Relaxed structures from a DFT study of interstitial Fe in TiO2 (I41/amd)

They can include metastable forms and reference structures, such as a clean host or a free molecule. Learned potentials proposed many of the starting structures, and made any amorphous part.

A periodic cell (FeO48Ti24, charge +2, atomic moments summing to 2 μB), relaxed in r2SCAN:
73
Lattice="0 0 9.58 -7.5551 7.5551 0 -9.4438 -1.8888 4.79" pbc="T T T"
Ti -3.745 2.856 1.191
Ti -7.469 6.68 1.203
O -9.451 6.453 1.519
O -5.643 2.828 1.595
O -7.562 2.77 3.158
O -3.778 2.828 3.184
O -11.326 6.647 3.159
O -7.568 6.648 3.156
Ti -5.681 -0.944 3.601
Ti -9.435 2.775 3.598
Ti -5.656 2.822 3.6
Ti -9.457 6.657 3.598
O -9.445 0.927 3.974
O -5.657 0.939 4
O -1.883 0.949 3.973
O -13.172 4.72 3.987
O -9.431 4.716 3.998
O -5.699 4.714 3.986
O -9.44 2.822 5.547
O -9.468 6.612 5.548
O -5.654 -0.951 5.577
O -9.493 -0.937 5.581
O -13.218 2.841 5.568
O -5.704 2.832 5.575
Ti -9.441 4.716 5.887
Ti -9.432 0.938 5.989
Ti -5.667 0.94 5.982
Ti -1.902 0.938 5.988
Ti -13.2 4.727 5.97
Ti -5.684 4.705 5.97
O -7.558 0.927 6.382
O -11.326 0.98 6.391
O -3.779 0.973 6.382
O -15.09 4.73 6.368
O -11.291 4.719 6.409
O -7.599 4.729 6.411
O -5.667 0.933 7.964
O -1.896 0.901 7.958
O -9.439 0.955 7.959
O -13.246 4.705 7.952
O -5.641 4.719 7.952
O -9.443 4.715 8.207
Ti -11.38 4.73 8.348
Ti -7.551 0.932 8.362
Ti -3.783 0.947 8.363
Ti -11.331 0.966 8.36
Ti -15.118 4.716 8.387
Ti -7.506 4.704 8.35
O -7.547 -0.952 8.788
O -11.361 2.83 8.794
O -7.504 2.821 8.794
O -3.768 2.831 8.788
O -11.377 6.613 8.794
O -7.517 6.603 8.797
Fe -9.451 4.72 10.226
O -11.3 0.928 10.37
O -7.603 0.922 10.372
O -3.747 0.96 10.374
O -15.133 4.705 10.359
O -11.368 4.721 10.41
O -7.536 4.715 10.411
Ti -7.588 -0.978 10.769
Ti -7.461 2.739 10.779
Ti -11.417 2.756 10.778
Ti -11.429 6.694 10.779
O -9.441 2.988 11.1
O -9.454 -0.969 11.18
O -5.696 -0.929 11.175
O -13.244 2.823 11.158
O -11.32 2.782 12.734
O -7.557 -0.965 12.765
Ti -9.449 -0.978 13.149
Ti -13.212 2.83 13.178

A periodic cell (FeO48Ti24, charge +2, atomic moments summing to 3.9 μB), relaxed in r2SCAN:
73
Lattice="0 0 9.58 -7.5551 7.5551 0 -9.4438 -1.8888 4.79" pbc="T T T"
Ti -3.732 2.84 1.187
Ti -7.444 6.679 1.198
O -9.455 6.428 1.516
O -5.629 2.777 1.592
O -7.559 2.767 3.147
O -11.34 6.631 3.147
O -7.57 6.635 3.145
O -3.772 2.83 3.183
Ti -5.699 -0.953 3.598
Ti -9.438 2.788 3.57
Ti -5.649 2.808 3.597
Ti -9.465 6.624 3.571
O -9.447 0.926 3.967
O -5.663 0.928 3.994
O -1.889 0.93 3.966
O -13.179 4.707 3.975
O -9.438 4.705 3.995
O -5.705 4.703 3.974
O -9.444 2.821 5.54
O -9.479 6.593 5.539
O -5.659 -0.959 5.566
O -9.497 -0.94 5.576
O -13.24 2.826 5.561
O -5.706 2.817 5.566
Ti -9.447 4.705 5.915
Ti -9.43 0.945 5.974
Ti -5.672 0.929 5.979
Ti -1.915 0.91 5.973
Ti -13.194 4.716 5.953
Ti -5.704 4.694 5.951
O -7.561 0.923 6.378
O -11.324 0.971 6.386
O -3.787 0.958 6.379
O -11.313 4.705 6.39
O -7.588 4.722 6.391
O -15.084 4.755 6.363
O -13.257 4.684 7.942
O -5.64 4.711 7.94
O -9.441 0.939 7.952
O -5.672 0.919 7.964
O -1.904 0.892 7.951
O -9.447 4.703 8.121
Ti -11.404 4.711 8.345
Ti -7.493 4.7 8.346
Ti -11.323 0.941 8.362
Ti -7.561 0.925 8.361
Ti -3.786 0.933 8.36
Ti -15.123 4.71 8.385
O -7.556 -0.96 8.785
O -11.335 2.818 8.797
O -7.525 2.814 8.792
O -3.768 2.815 8.785
O -11.363 6.596 8.795
O -7.549 6.594 8.799
Fe -9.455 4.712 10.156
O -11.309 0.91 10.365
O -7.62 0.917 10.368
O -3.74 0.943 10.37
O -15.127 4.698 10.352
O -11.455 4.706 10.396
O -7.454 4.706 10.395
Ti -7.614 -0.983 10.764
Ti -11.457 2.735 10.774
Ti -7.434 2.732 10.778
Ti -11.47 6.681 10.778
O -9.445 2.994 11.097
O -9.468 -0.98 11.174
O -5.72 -0.907 11.171
O -13.261 2.784 11.151
O -11.328 2.769 12.722
O -7.572 -0.987 12.762
Ti -9.468 -0.974 13.151
Ti -13.221 2.814 13.177

A periodic cell (FeO48Ti24, charge +4, atomic moments summing to 3.8 μB), relaxed in r2SCAN:
73
Lattice="0 0 9.58 -7.5551 7.5551 0 -9.4438 -1.8888 4.79" pbc="T T T"
Ti -3.733 2.88 1.181
Ti -7.42 6.745 1.177
O -9.452 6.445 1.47
O -5.635 2.854 1.572
O -7.574 2.735 3.127
O -7.576 6.649 3.118
O -11.325 6.663 3.125
O -3.784 2.824 3.169
Ti -5.695 -0.948 3.588
Ti -9.43 2.715 3.572
Ti -5.653 2.804 3.584
Ti -9.474 6.691 3.572
O -9.459 0.894 3.95
O -1.877 0.958 3.949
O -9.434 4.704 3.919
O -5.661 0.927 3.981
O -13.151 4.714 3.981
O -5.721 4.697 3.979
O -9.446 2.811 5.505
O -9.484 6.601 5.506
O -5.64 -0.962 5.567
O -9.496 -0.925 5.579
O -13.176 2.845 5.551
O -5.731 2.822 5.564
Ti -9.446 4.704 5.762
Ti -13.19 4.733 5.943
Ti -5.705 4.681 5.94
Ti -5.672 0.931 5.97
Ti -1.919 0.902 5.987
Ti -9.428 0.952 5.988
O -15.066 4.694 6.34
O -7.562 0.913 6.37
O -11.322 0.977 6.383
O -3.786 0.975 6.371
O -11.235 4.714 6.453
O -7.668 4.707 6.455
O -5.672 0.918 7.949
O -1.905 0.838 7.953
O -9.439 0.991 7.953
O -13.256 4.701 7.956
O -5.641 4.711 7.953
Ti -7.549 0.908 8.344
Ti -3.794 0.95 8.343
Ti -11.33 0.966 8.334
Ti -11.435 4.731 8.324
Ti -7.46 4.678 8.327
Ti -15.154 4.701 8.377
O -9.449 4.706 8.495
O -7.557 -0.97 8.77
O -11.419 2.836 8.811
O -7.459 2.816 8.81
O -3.772 2.826 8.768
O -11.434 6.595 8.811
O -7.474 6.574 8.816
O -15.199 4.68 10.342
O -11.307 0.894 10.368
O -7.602 0.88 10.368
O -3.756 0.98 10.37
Fe -9.451 4.71 10.398
O -11.253 4.713 10.462
O -7.647 4.702 10.462
Ti -7.615 -1.022 10.759
Ti -11.48 2.669 10.752
Ti -7.419 2.653 10.761
Ti -11.489 6.762 10.759
O -13.277 2.844 11.128
O -9.45 2.971 11.053
O -9.471 -0.982 11.174
O -5.715 -0.986 11.15
O -11.323 2.756 12.695
O -7.56 -0.985 12.751
Ti -9.46 -1.003 13.124
Ti -13.188 2.823 13.169

A periodic cell (FeO48Ti24), relaxed in r2SCAN:
73
Lattice="0 0 9.58 -7.5551 7.5551 0 -9.4438 -1.8888 4.79" pbc="T T T"
Ti -3.762 2.851 1.194
Ti -7.51 6.665 1.193
O -9.445 6.647 1.478
O -5.642 2.811 1.607
O -7.564 2.811 3.168
O -3.773 2.849 3.19
O -11.325 6.612 3.168
O -7.562 6.621 3.168
Ti -5.669 -0.945 3.592
Ti -5.661 2.828 3.591
Ti -9.446 2.852 3.58
Ti -9.44 6.58 3.575
O -9.464 0.949 3.968
O -5.655 0.944 3.993
O -1.876 0.939 3.972
O -13.191 4.727 4
O -9.416 4.717 4.023
O -5.688 4.717 3.996
O -9.408 -0.91 5.569
O -5.67 -0.937 5.577
O -13.237 2.843 5.579
O -9.459 2.835 5.553
O -5.69 2.831 5.575
O -9.463 6.608 5.553
Ti -5.666 0.946 5.987
Ti -1.897 0.933 5.972
Ti -9.436 0.96 5.978
Ti -13.211 4.732 5.993
Ti -9.451 4.725 5.983
Ti -5.688 4.714 5.99
O -11.329 0.942 6.391
O -7.555 0.965 6.391
O -3.783 0.95 6.391
O -11.334 4.741 6.408
O -7.56 4.734 6.413
O -15.083 4.769 6.397
O -9.445 4.693 7.936
O -5.666 0.938 7.974
O -1.893 0.906 7.967
O -9.44 0.962 7.97
O -13.216 4.712 7.996
O -5.673 4.732 7.998
Ti -11.329 0.926 8.375
Ti -7.553 0.939 8.375
Ti -3.772 0.95 8.373
Ti -15.097 4.714 8.38
Ti -11.308 4.712 8.388
Ti -7.583 4.726 8.39
O -7.561 -0.95 8.78
O -11.33 2.841 8.805
O -7.539 2.842 8.801
O -3.751 2.84 8.779
O -11.336 6.601 8.799
O -7.57 6.605 8.801
O -11.373 0.917 10.363
O -7.54 0.921 10.363
O -3.81 0.972 10.361
O -15.115 4.715 10.367
O -11.357 4.723 10.489
O -7.53 4.725 10.497
Ti -7.572 -0.96 10.77
Ti -11.391 2.785 10.778
Ti -7.504 2.781 10.774
Fe -9.443 4.736 10.775
Ti -11.389 6.668 10.769
O -9.447 2.824 11.056
O -9.453 -0.929 11.176
O -5.692 -0.913 11.187
O -13.257 2.801 11.186
O -11.328 2.84 12.747
O -7.561 -0.97 12.767
Ti -9.445 -0.931 13.161
Ti -13.239 2.84 13.172

A periodic cell (FeO48Ti24, atomic moments summing to 2.1 μB), relaxed in r2SCAN:
73
Lattice="0 0 9.58 -7.5551 7.5551 0 -9.4438 -1.8888 4.79" pbc="T T T"
Ti -3.755 2.842 1.197
Ti -7.494 6.654 1.202
O -9.457 6.477 1.545
O -5.638 2.776 1.607
O -7.561 2.808 3.167
O -3.774 2.841 3.193
O -11.335 6.615 3.167
O -7.577 6.624 3.171
Ti -5.678 -0.946 3.605
Ti -9.428 2.801 3.609
Ti -5.647 2.817 3.601
Ti -9.451 6.627 3.613
O -9.446 0.936 3.976
O -5.662 0.936 3.999
O -1.896 0.94 3.979
O -13.198 4.716 3.983
O -9.44 4.715 4.01
O -5.69 4.715 3.981
O -9.482 -0.941 5.576
O -5.644 -0.949 5.577
O -13.24 2.828 5.575
O -9.423 2.823 5.564
O -5.69 2.825 5.574
O -9.452 6.608 5.569
Ti -9.452 4.72 5.949
Ti -9.438 0.94 5.986
Ti -5.674 0.944 5.988
Ti -1.909 0.946 5.983
Ti -13.228 4.73 5.97
Ti -5.676 4.711 5.962
O -7.555 0.92 6.383
O -11.329 0.97 6.391
O -3.774 0.956 6.385
O -11.315 4.703 6.383
O -7.562 4.725 6.387
O -15.098 4.773 6.383
O -9.44 0.949 7.963
O -5.665 0.942 7.973
O -1.891 0.922 7.964
O -13.258 4.704 7.951
O -5.626 4.729 7.952
O -9.438 4.717 8.101
Ti -11.392 4.713 8.334
Ti -7.487 4.705 8.332
Ti -7.551 0.933 8.367
Ti -3.774 0.931 8.37
Ti -11.32 0.951 8.368
Ti -15.119 4.717 8.387
O -7.559 -0.945 8.79
O -11.335 2.83 8.786
O -7.53 2.831 8.778
O -3.765 2.828 8.79
O -11.356 6.61 8.781
O -7.551 6.604 8.787
Fe -9.459 4.73 10.138
O -11.293 0.932 10.368
O -7.607 0.939 10.364
O -3.741 0.947 10.367
O -15.094 4.718 10.365
O -11.504 4.722 10.394
O -7.405 4.714 10.393
Ti -7.588 -0.957 10.769
Ti -11.409 2.786 10.776
Ti -7.478 2.784 10.777
Ti -11.423 6.658 10.78
O -9.437 2.974 11.124
O -9.447 -0.972 11.184
O -5.705 -0.876 11.191
O -13.237 2.765 11.174
O -11.316 2.816 12.746
O -7.562 -0.966 12.775
Ti -9.447 -0.972 13.158
Ti -13.206 2.818 13.182

A periodic cell (FeO48Ti24, charge +1, atomic moments summing to 1 μB), relaxed in r2SCAN:
73
Lattice="0 0 9.58 -7.5551 7.5551 0 -9.4438 -1.8888 4.79" pbc="T T T"
Ti -3.756 2.862 1.189
Ti -7.503 6.683 1.182
O -9.448 6.686 1.51
O -5.647 2.838 1.597
O -7.561 2.803 3.167
O -3.776 2.849 3.178
O -11.329 6.614 3.165
O -7.565 6.616 3.165
Ti -5.667 -0.943 3.591
Ti -9.44 2.827 3.601
Ti -5.663 2.83 3.592
Ti -9.447 6.61 3.597
O -9.46 0.934 3.979
O -5.656 0.945 3.992
O -1.875 0.956 3.984
O -13.195 4.727 3.999
O -9.417 4.718 3.998
O -5.688 4.718 3.996
O -9.406 -0.914 5.569
O -5.676 -0.94 5.574
O -13.222 2.843 5.572
O -9.462 2.835 5.566
O -5.678 2.834 5.573
O -9.465 6.607 5.566
Ti -5.666 0.944 5.98
Ti -1.897 0.926 5.981
Ti -9.434 0.96 5.983
Ti -13.221 4.734 5.979
Ti -9.446 4.721 5.989
Ti -5.676 4.71 5.979
O -11.328 0.937 6.387
O -7.554 0.968 6.388
O -3.783 0.952 6.387
O -15.091 4.737 6.388
O -11.336 4.737 6.408
O -7.559 4.729 6.41
O -5.667 0.936 7.966
O -1.893 0.901 7.967
O -9.441 0.967 7.968
O -13.226 4.709 7.983
O -9.445 4.703 7.954
O -5.664 4.723 7.982
Ti -11.332 0.931 8.365
Ti -7.553 0.934 8.365
Ti -3.777 0.958 8.363
Ti -15.118 4.714 8.377
Ti -11.345 4.722 8.357
Ti -7.547 4.722 8.361
O -7.565 -0.95 8.775
O -11.344 2.847 8.802
O -7.526 2.842 8.804
O -3.749 2.841 8.773
O -11.35 6.6 8.799
O -7.549 6.593 8.803
O -11.37 0.921 10.364
O -7.541 0.917 10.36
O -3.82 0.977 10.354
O -15.129 4.714 10.362
O -11.295 4.727 10.474
O -7.594 4.719 10.485
Ti -7.577 -0.976 10.767
Ti -7.481 2.748 10.764
Ti -11.396 2.761 10.76
Ti -11.407 6.696 10.761
Fe -9.446 4.746 10.986
O -9.444 2.807 11.09
O -9.453 -0.929 11.175
O -5.691 -0.934 11.178
O -13.244 2.835 11.176
O -11.324 2.835 12.741
O -7.56 -0.971 12.758
Ti -9.442 -0.933 13.154
Ti -13.215 2.841 13.17

A periodic cell (FeO48Ti24, charge +3, atomic moments summing to 2.9 μB), relaxed in r2SCAN:
73
Lattice="0 0 9.58 -7.5551 7.5551 0 -9.4438 -1.8888 4.79" pbc="T T T"
Ti -3.727 2.873 1.191
Ti -7.426 6.721 1.196
O -9.447 6.437 1.481
O -5.631 2.844 1.588
O -7.568 2.757 3.142
O -11.32 6.666 3.141
O -7.572 6.661 3.137
O -3.776 2.836 3.182
Ti -5.689 -0.941 3.601
Ti -9.433 2.77 3.593
Ti -5.648 2.819 3.6
Ti -9.461 6.662 3.594
O -9.446 0.923 3.972
O -5.658 0.939 3.994
O -1.88 0.953 3.971
O -13.153 4.722 3.987
O -9.433 4.716 3.986
O -5.715 4.712 3.985
O -9.441 2.827 5.536
O -9.472 6.607 5.536
O -5.651 -0.951 5.574
O -9.494 -0.925 5.586
O -13.199 2.848 5.563
O -5.706 2.832 5.573
Ti -9.441 4.714 5.871
Ti -5.667 0.94 5.981
Ti -1.909 0.922 5.988
Ti -9.425 0.953 5.989
Ti -13.18 4.734 5.963
Ti -5.706 4.699 5.96
O -7.557 0.93 6.381
O -11.319 0.986 6.393
O -3.78 0.974 6.382
O -15.073 4.712 6.359
O -11.275 4.721 6.429
O -7.616 4.725 6.43
O -5.666 0.931 7.961
O -1.898 0.881 7.959
O -9.436 0.973 7.961
O -13.245 4.708 7.956
O -5.641 4.718 7.953
O -9.442 4.715 8.289
Ti -7.55 0.927 8.358
Ti -11.324 0.961 8.355
Ti -3.785 0.955 8.357
Ti -15.124 4.714 8.387
Ti -11.396 4.732 8.352
Ti -7.491 4.703 8.354
O -7.551 -0.956 8.784
O -11.38 2.835 8.808
O -7.485 2.823 8.807
O -3.766 2.834 8.784
O -11.396 6.611 8.808
O -7.498 6.599 8.811
Fe -9.446 4.72 10.33
O -11.3 0.916 10.374
O -7.602 0.908 10.376
O -3.743 0.974 10.378
O -15.159 4.699 10.352
O -11.313 4.72 10.428
O -7.579 4.714 10.427
Ti -7.607 -0.994 10.766
Ti -11.463 2.714 10.771
Ti -7.422 2.7 10.776
Ti -11.47 6.736 10.774
O -13.26 2.845 11.147
O -9.443 3 11.063
O -9.462 -0.972 11.182
O -5.706 -0.955 11.165
O -11.317 2.766 12.714
O -7.557 -0.97 12.761
Ti -9.456 -0.973 13.144
Ti -13.21 2.833 13.179

A periodic cell (FeO48Ti24, charge +3, atomic moments summing to 4.8 μB), relaxed in r2SCAN:
73
Lattice="0 0 9.58 -7.5551 7.5551 0 -9.4438 -1.8888 4.79" pbc="T T T"
Ti -3.724 2.863 1.19
Ti -7.428 6.721 1.188
O -9.45 6.452 1.521
O -5.622 2.818 1.59
O -7.555 2.773 3.145
O -11.333 6.642 3.144
O -7.569 6.642 3.141
O -3.772 2.827 3.184
Ti -5.693 -0.938 3.6
Ti -9.422 2.769 3.581
Ti -5.644 2.814 3.597
Ti -9.471 6.662 3.582
O -9.443 0.929 3.972
O -5.655 0.938 3.997
O -1.88 0.946 3.97
O -13.168 4.72 3.987
O -9.428 4.715 3.988
O -5.699 4.712 3.986
O -9.444 2.829 5.543
O -9.475 6.606 5.542
O -9.491 -0.923 5.585
O -5.646 -0.949 5.576
O -13.201 2.845 5.567
O -5.715 2.831 5.573
Ti -13.193 4.736 5.947
Ti -9.441 4.714 5.868
Ti -5.693 4.699 5.944
Ti -5.667 0.941 5.984
Ti -1.911 0.916 5.988
Ti -9.424 0.96 5.989
O -7.556 0.931 6.38
O -11.317 0.977 6.391
O -3.781 0.979 6.381
O -15.07 4.739 6.362
O -11.274 4.72 6.437
O -7.617 4.725 6.44
O -5.666 0.929 7.963
O -1.898 0.877 7.962
O -9.435 0.971 7.963
O -13.261 4.707 7.96
O -5.625 4.719 7.957
Ti -11.45 4.731 8.339
O -9.443 4.718 8.328
Ti -7.433 4.702 8.344
Ti -7.55 0.931 8.359
Ti -3.785 0.949 8.358
Ti -11.322 0.959 8.357
Ti -15.153 4.72 8.393
O -7.554 -0.954 8.786
O -11.384 2.829 8.801
O -7.474 2.821 8.8
O -3.76 2.831 8.784
O -11.405 6.61 8.802
O -7.489 6.605 8.806
Fe -9.447 4.723 10.282
O -11.305 0.915 10.374
O -7.606 0.916 10.374
O -3.743 0.967 10.377
O -15.162 4.703 10.359
O -11.378 4.719 10.404
O -7.515 4.716 10.404
Ti -7.612 -0.983 10.769
Ti -11.463 2.716 10.763
Ti -7.417 2.711 10.773
Ti -11.478 6.726 10.771
O -13.264 2.819 11.15
O -9.441 2.99 11.105
O -9.464 -0.959 11.181
O -5.717 -0.924 11.169
O -11.318 2.782 12.718
O -7.56 -0.965 12.764
Ti -9.458 -0.972 13.146
Ti -13.179 2.825 13.183

A periodic cell (FeO48Ti24, charge +6, atomic moments summing to 2.1 μB), relaxed in r2SCAN:
73
Lattice="0 0 9.58 -7.5551 7.5551 0 -9.4438 -1.8888 4.79" pbc="T T T"
Ti -3.718 2.891 1.195
Ti -7.384 6.757 1.16
O -9.441 6.442 1.375
O -5.62 2.86 1.576
O -7.58 2.73 3.108
O -11.309 6.699 3.107
O -7.589 6.683 3.096
O -3.79 2.847 3.17
Ti -5.68 -0.953 3.591
Ti -9.426 2.714 3.581
Ti -5.662 2.837 3.587
Ti -9.465 6.715 3.583
O -9.435 4.716 3.87
O -9.453 0.894 3.954
O -5.66 0.939 4.003
O -1.871 0.982 3.955
O -13.112 4.727 3.988
O -5.754 4.707 3.986
O -9.422 2.821 5.481
O -13.122 2.855 5.549
O -9.493 6.614 5.483
O -5.619 -0.958 5.583
O -9.454 -0.914 5.581
O -5.732 2.841 5.582
Ti -9.444 4.715 5.72
Ti -5.665 0.941 5.918
Ti -13.175 4.734 5.945
Ti -5.709 4.699 5.949
Ti -1.918 0.921 5.977
Ti -9.414 0.957 5.978
O -15.043 4.673 6.343
O -7.534 0.918 6.416
O -11.303 0.979 6.384
O -3.8 0.986 6.416
O -11.175 4.718 6.527
O -7.72 4.72 6.53
O -1.876 0.82 7.963
O -9.457 1.039 7.961
O -13.273 4.707 7.969
O -5.614 4.734 7.965
O -5.664 0.92 8.1
Ti -11.352 0.975 8.333
Ti -7.642 0.904 8.376
Ti -3.69 0.977 8.375
Ti -15.179 4.706 8.378
Ti -11.503 4.734 8.365
Ti -7.384 4.694 8.368
O -9.446 4.722 8.724
O -7.533 -0.958 8.756
O -7.392 2.812 8.799
O -3.799 2.837 8.756
O -11.438 2.857 8.815
O -11.497 6.623 8.796
O -7.448 6.576 8.82
O -15.23 4.689 10.335
O -11.327 0.905 10.369
O -7.648 0.883 10.382
O -3.693 0.997 10.384
O -11.245 4.739 10.508
Fe -9.445 4.72 10.459
O -7.646 4.698 10.507
Ti -11.503 2.676 10.737
Ti -7.619 -1.015 10.772
Ti -3.953 -0.766 10.769
Ti -7.387 2.646 10.762
O -9.45 2.996 10.956
O -13.287 2.883 11.132
O -9.476 -0.973 11.175
O -5.719 -0.97 11.152
O -11.3 2.744 12.674
O -7.543 -0.986 12.75
Ti -9.43 -0.988 13.125
Ti -13.154 2.839 13.171

A periodic cell (FeO48Ti24, charge +5, atomic moments summing to 2.9 μB), relaxed in r2SCAN:
73
Lattice="0 0 9.58 -7.5551 7.5551 0 -9.4438 -1.8888 4.79" pbc="T T T"
Ti -3.721 2.884 1.183
Ti -7.39 6.75 1.158
O -9.451 6.43 1.375
O -5.625 2.857 1.569
O -7.591 2.726 3.102
O -7.596 6.649 3.088
O -11.307 6.674 3.1
O -3.785 2.838 3.173
Ti -5.701 -0.943 3.583
Ti -9.423 2.699 3.581
Ti -5.648 2.799 3.578
Ti -9.48 6.706 3.581
O -9.463 0.883 3.939
O -1.874 0.969 3.938
O -9.435 4.704 3.877
O -5.662 0.927 3.974
O -13.121 4.719 3.985
O -5.751 4.693 3.982
O -9.439 2.807 5.483
O -13.147 2.854 5.549
O -9.488 6.604 5.484
O -5.61 -0.96 5.565
O -9.503 -0.926 5.573
O -5.759 2.822 5.562
Ti -9.449 4.704 5.718
Ti -13.173 4.739 5.936
Ti -5.721 4.675 5.932
Ti -9.422 0.939 5.988
Ti -5.671 0.931 5.971
Ti -1.923 0.914 5.986
O -15.047 4.707 6.335
O -7.562 0.896 6.366
O -11.316 0.978 6.381
O -3.785 0.993 6.368
O -11.184 4.715 6.518
O -7.722 4.702 6.521
O -1.909 0.819 7.949
O -5.671 0.918 7.946
O -9.435 1.005 7.95
O -13.277 4.695 7.968
O -5.619 4.715 7.965
Ti -7.548 0.896 8.34
Ti -11.323 0.967 8.327
Ti -3.794 0.962 8.339
Ti -15.187 4.699 8.381
Ti -11.505 4.736 8.364
Ti -7.389 4.674 8.365
O -9.449 4.707 8.714
O -7.57 -0.979 8.767
O -11.428 2.846 8.811
O -7.448 2.814 8.81
O -3.758 2.834 8.763
O -11.448 6.595 8.814
O -7.464 6.564 8.815
O -15.232 4.671 10.34
O -11.302 0.894 10.362
O -7.602 0.869 10.362
O -3.754 0.991 10.365
O -11.254 4.716 10.507
Fe -9.451 4.709 10.452
O -7.647 4.699 10.506
Ti -11.51 2.664 10.734
Ti -7.626 -1.027 10.76
Ti -3.956 -0.776 10.75
Ti -7.397 2.636 10.751
O -9.451 2.985 10.955
O -5.726 -0.987 11.148
O -13.296 2.837 11.121
O -9.477 -0.978 11.173
O -11.302 2.757 12.666
O -7.558 -1 12.755
Ti -9.467 -1.004 13.116
Ti -13.154 2.824 13.172

A periodic cell (FeO48Ti24, charge +5, atomic moments summing to 4.7 μB), relaxed in r2SCAN:
73
Lattice="0 0 9.58 -7.5551 7.5551 0 -9.4438 -1.8888 4.79" pbc="T T T"
Ti -3.724 2.875 1.186
Ti -7.412 6.738 1.184
O -9.45 6.444 1.462
O -5.632 2.841 1.567
O -7.572 2.734 3.124
O -11.327 6.67 3.123
O -7.58 6.654 3.117
O -3.782 2.841 3.17
Ti -5.7 -0.945 3.59
Ti -9.433 2.72 3.581
Ti -5.653 2.809 3.589
Ti -9.473 6.689 3.582
O -9.437 4.705 3.915
O -9.456 0.896 3.954
O -5.661 0.929 3.986
O -1.877 0.957 3.951
O -13.147 4.718 3.984
O -5.723 4.697 3.979
O -9.441 2.809 5.506
O -9.489 6.603 5.508
O -5.642 -0.961 5.571
O -9.485 -0.934 5.573
O -13.167 2.842 5.554
O -5.73 2.824 5.567
Ti -9.446 4.703 5.762
Ti -13.191 4.73 5.936
Ti -5.703 4.684 5.936
Ti -9.422 0.944 5.981
Ti -5.671 0.93 5.957
Ti -1.92 0.908 5.979
O -15.067 4.675 6.344
O -7.557 0.906 6.378
O -11.316 0.956 6.38
O -3.792 0.982 6.378
O -11.24 4.707 6.448
O -7.664 4.713 6.452
O -1.903 0.836 7.956
O -5.67 0.918 7.986
O -9.443 0.997 7.959
O -13.26 4.712 7.968
O -5.636 4.703 7.961
Ti -7.569 0.889 8.343
Ti -11.332 0.952 8.331
Ti -3.777 0.975 8.343
Ti -11.45 4.714 8.314
Ti -7.446 4.697 8.318
Ti -15.16 4.696 8.382
O -9.451 4.703 8.488
O -7.558 -0.974 8.761
O -11.4 2.838 8.797
O -7.479 2.819 8.783
O -3.769 2.832 8.763
O -11.413 6.591 8.783
O -7.493 6.571 8.804
O -15.207 4.683 10.341
O -11.318 0.902 10.361
O -7.607 0.886 10.36
O -3.749 0.972 10.362
Fe -9.451 4.707 10.438
O -11.252 4.714 10.461
O -7.648 4.695 10.461
Ti -7.621 -1.019 10.764
Ti -11.486 2.672 10.762
Ti -7.411 2.651 10.778
Ti -11.491 6.759 10.778
O -9.45 2.967 11.045
O -5.715 -0.981 11.144
O -13.276 2.86 11.132
O -9.476 -0.969 11.17
O -7.562 -0.996 12.747
O -11.32 2.75 12.694
Ti -9.463 -0.989 13.123
Ti -13.187 2.832 13.177

A periodic cell (FeO48Ti24, charge +6, net moment 2 μB), relaxed in HSE06:
73
Lattice="0 0 9.58 -7.5551 7.5551 0 -9.4438 -1.8888 4.79" pbc="T T T"
Ti -3.719 2.885 1.187
Ti -7.382 6.764 1.156
O -9.438 6.421 1.372
O -5.625 2.835 1.584
O -7.586 2.739 3.097
O -11.302 6.689 3.096
O -7.59 6.687 3.087
O -3.797 2.854 3.156
Ti -5.671 -0.961 3.588
Ti -9.421 2.709 3.594
Ti -5.67 2.845 3.583
Ti -9.471 6.723 3.595
O -9.437 4.717 3.906
O -9.439 0.895 3.968
O -5.661 0.94 4.019
O -1.889 0.983 3.968
O -13.123 4.725 3.999
O -5.753 4.708 3.996
O -9.425 2.812 5.472
O -13.135 2.852 5.535
O -9.479 6.622 5.472
O -5.619 -0.964 5.564
O -9.452 -0.915 5.572
O -5.728 2.846 5.563
Ti -9.443 4.715 5.725
Ti -5.665 0.94 5.894
Ti -13.188 4.735 5.943
Ti -5.695 4.699 5.944
Ti -9.413 0.949 5.977
Ti -1.918 0.928 5.975
O -15.051 4.691 6.348
O -7.53 0.92 6.434
O -11.31 0.981 6.397
O -3.804 0.969 6.435
O -11.169 4.724 6.542
O -7.724 4.714 6.545
O -1.865 0.845 7.952
O -9.468 1.021 7.952
O -13.277 4.705 7.955
O -5.612 4.73 7.953
O -5.666 0.937 8.121
Ti -11.378 0.981 8.332
Ti -7.684 0.911 8.378
Ti -3.65 0.967 8.379
Ti -15.191 4.718 8.385
Ti -11.525 4.743 8.364
Ti -7.365 4.689 8.366
O -9.446 4.717 8.732
O -7.541 -0.952 8.774
O -7.397 2.807 8.81
O -3.791 2.83 8.773
O -11.448 2.853 8.824
O -11.493 6.627 8.81
O -7.44 6.58 8.827
O -15.211 4.693 10.324
O -11.331 0.907 10.361
O -7.662 0.891 10.375
O -3.676 0.99 10.378
Fe -9.445 4.719 10.445
O -11.236 4.737 10.486
O -7.654 4.699 10.484
Ti -11.507 2.671 10.734
Ti -7.616 -1.008 10.764
Ti -3.956 -0.763 10.758
Ti -7.382 2.643 10.756
O -9.452 3.016 10.955
O -13.282 2.862 11.137
O -9.469 -0.978 11.188
O -5.713 -0.945 11.164
O -7.536 -0.987 12.738
O -11.299 2.743 12.666
Ti -9.403 -0.993 13.122
Ti -13.141 2.826 13.177
